Relaxed structures: GeSi3

In GeSi3, one Ge atom in 8 was replaced by P or As. All runs used one cell of 32 atoms, in which the atoms and the lattice relaxed.

P substituting for Ge in GeSi3 (Fmm2), 1 in 8, relaxed in PBEsol (GPAW):
{"group": "Imm2", "cell": {"a": 9.475, "b": 15.442, "c": 9.519}, "sites": [["Ge", "2b", 0, 0.5, 0.1815], ["Ge", "4d", 0, 0.125, 0.6762], ["Ge", "4d", 0, 0.2507, 0.1782], ["Ge", "4d", 0, 0.3748, 0.6819], ["P", "2a", 0, 0, 0.1746], ["Si", "2a", 0, 0, 0.8238], ["Si", "2b", 0, 0.5, 0.8267], ["Si", "4c", 0.1768, 0, 0.9997], ["Si", "4c", 0.1789, 0.5, 0.9988], ["Si", "4d", 0, 0.1217, 0.3195], ["Si", "4d", 0, 0.2489, 0.8252], ["Si", "4d", 0, 0.3754, 0.3305], ["Si", "8e", 0.1794, 0.1236, 0.4942], ["Si", "8e", 0.1803, 0.2507, 0.9963], ["Si", "8e", 0.1818, 0.375, 0.5028]]}

As substituting for Ge in GeSi3 (Fmm2), 1 in 8, relaxed in PBEsol (GPAW):
{"group": "Imm2", "cell": {"a": 9.486, "b": 15.485, "c": 9.568}, "sites": [["As", "2a", 0, 0, 0.1762], ["Ge", "2b", 0, 0.5, 0.1809], ["Ge", "4d", 0, 0.1255, 0.6779], ["Ge", "4d", 0, 0.2506, 0.1781], ["Ge", "4d", 0, 0.3752, 0.6807], ["Si", "2a", 0, 0, 0.8229], ["Si", "2b", 0, 0.5, 0.8266], ["Si", "4c", 0.1791, 0.5, 0.9988], ["Si", "4c", 0.1816, 0, 0.9926], ["Si", "4d", 0, 0.126, 0.3261], ["Si", "4d", 0, 0.2498, 0.8253], ["Si", "4d", 0, 0.3751, 0.3279], ["Si", "8e", 0.1795, 0.2502, 0.9969], ["Si", "8e", 0.1803, 0.1245, 0.4976], ["Si", "8e", 0.1803, 0.3745, 0.5002]]}
